Relaxed structures: YPd2Si2

In YPd2Si2, every Pd atom was replaced by Co or Ni. Each began in the structure of YPd2Si2, and the atoms and the lattice relaxed within its symmetry.

YPd2Si2 (I4/mmm), relaxed in vdW-DF-cx (SIESTA):
{"group": "I4/mmm", "cell": {"a": 4.126, "c": 9.948}, "sites": [["Pd", "4d", 0, 0.5, 0.25], ["Si", "4e", 0, 0, 0.3837], ["Y", "2a", 0, 0, 0]]}

YCo2Si2 (I4/mmm), relaxed in LDA (GPAW):
{"group": "I4/mmm", "cell": {"a": 3.805, "c": 9.603}, "sites": [["Co", "4d", 0, 0.5, 0.25], ["Si", "4e", 0, 0, 0.3714], ["Y", "2a", 0, 0, 0]]}

YNi2Si2 (I4/mmm), relaxed in LDA (GPAW):
{"group": "I4/mmm", "cell": {"a": 3.896, "c": 9.353}, "sites": [["Ni", "4d", 0, 0.5, 0.25], ["Si", "4e", 0, 0, 0.3721], ["Y", "2a", 0, 0, 0]]}

YNi2Si2 (I4/mmm), relaxed in LAK (VASP):
{"group": "I4/mmm", "cell": {"a": 3.98, "c": 9.573}, "sites": [["Ni", "4d", 0, 0.5, 0.25], ["Si", "4e", 0, 0, 0.374], ["Y", "2a", 0, 0, 0]]}

YNi2Si2 (I4/mmm), relaxed in vdW-DF-cx (SIESTA):
{"group": "I4/mmm", "cell": {"a": 3.95, "c": 9.45}, "sites": [["Ni", "4d", 0, 0.5, 0.25], ["Si", "4e", 0, 0, 0.3729], ["Y", "2a", 0, 0, 0]]}

YNi2Si2 (I4/mmm), held on the lattice of YPd2Si2, relaxed in LDA (GPAW):
{"group": "I4/mmm", "cell": {"a": 4.065, "c": 9.846}, "sites": [["Ni", "4d", 0, 0.5, 0.25], ["Si", "4e", 0, 0, 0.367], ["Y", "2a", 0, 0, 0]]}
